Relaxed structures: AgPS

Hydrostatic pressure was applied to AgPS. The atoms and the lattice relaxed at each pressure.

AgPS (Pnma), relaxed in LDA (CP2K):
{"group": "Pnma", "cell": {"a": 11.713, "b": 3.493, "c": 5.758}, "sites": [["Ag", "4c", 0.1512, 0.25, 0.0902], ["P", "4c", 0.0033, 0.25, 0.3723], ["S", "4c", 0.1587, 0.75, 0.7755]]}

AgPS (Pnma), at 1.5 GPa, relaxed in LDA (CP2K):
{"group": "Pnma", "cell": {"a": 11.665, "b": 3.454, "c": 5.729}, "sites": [["Ag", "4c", 0.1502, 0.25, 0.09], ["P", "4c", 0.003, 0.25, 0.3722], ["S", "4c", 0.1597, 0.75, 0.7736]]}

AgPS (Pnma), at 3 GPa, relaxed in HSE06 (our DFT code):
{"group": "Pnma", "cell": {"a": 11.882, "b": 3.469, "c": 5.834}, "sites": [["Ag", "4c", 0.1468, 0.25, 0.0889], ["P", "4c", 0.0013, 0.25, 0.3751], ["S", "4c", 0.1578, 0.75, 0.7634]]}

AgPS (Pnma), at 3 GPa, relaxed in PBEsol (our DFT code):
{"group": "Pnma", "cell": {"a": 11.719, "b": 3.439, "c": 5.728}, "sites": [["Ag", "4c", 0.1474, 0.25, 0.0893], ["P", "4c", 0.0023, 0.25, 0.3717], ["S", "4c", 0.1611, 0.75, 0.7688]]}

AgPS (Pnma), at 3 GPa, relaxed in r2SCAN (our DFT code):
{"group": "Pnma", "cell": {"a": 11.877, "b": 3.466, "c": 5.794}, "sites": [["Ag", "4c", 0.1451, 0.25, 0.0903], ["P", "4c", 0.0007, 0.25, 0.3732], ["S", "4c", 0.1598, 0.75, 0.7632]]}

AgPS (Pnma), at 3 GPa, relaxed in LDA (CP2K):
{"group": "Pnma", "cell": {"a": 11.622, "b": 3.42, "c": 5.701}, "sites": [["Ag", "4c", 0.1493, 0.25, 0.0895], ["P", "4c", 0.0028, 0.25, 0.372], ["S", "4c", 0.1607, 0.75, 0.7716]]}

AgPS (Pnma), at 4.5 GPa, relaxed in HSE06 (our DFT code):
{"group": "Pnma", "cell": {"a": 11.827, "b": 3.437, "c": 5.795}, "sites": [["Ag", "4c", 0.146, 0.25, 0.0885], ["P", "4c", 0.0011, 0.25, 0.3746], ["S", "4c", 0.159, 0.75, 0.7619]]}

AgPS (Pnma), at 4.5 GPa, relaxed in PBEsol (our DFT code):
{"group": "Pnma", "cell": {"a": 11.681, "b": 3.406, "c": 5.696}, "sites": [["Ag", "4c", 0.1463, 0.25, 0.0884], ["P", "4c", 0.0019, 0.25, 0.3714], ["S", "4c", 0.1623, 0.75, 0.7665]]}

AgPS (Pnma), at 4.5 GPa, relaxed in r2SCAN (our DFT code):
{"group": "Pnma", "cell": {"a": 11.83, "b": 3.435, "c": 5.757}, "sites": [["Ag", "4c", 0.1442, 0.25, 0.0895], ["P", "4c", 0.0003, 0.25, 0.3728], ["S", "4c", 0.161, 0.75, 0.7613]]}

AgPS (Pnma), at 4.5 GPa, relaxed in LDA (CP2K):
{"group": "Pnma", "cell": {"a": 11.583, "b": 3.389, "c": 5.674}, "sites": [["Ag", "4c", 0.1483, 0.25, 0.0888], ["P", "4c", 0.0024, 0.25, 0.3718], ["S", "4c", 0.1617, 0.75, 0.7696]]}
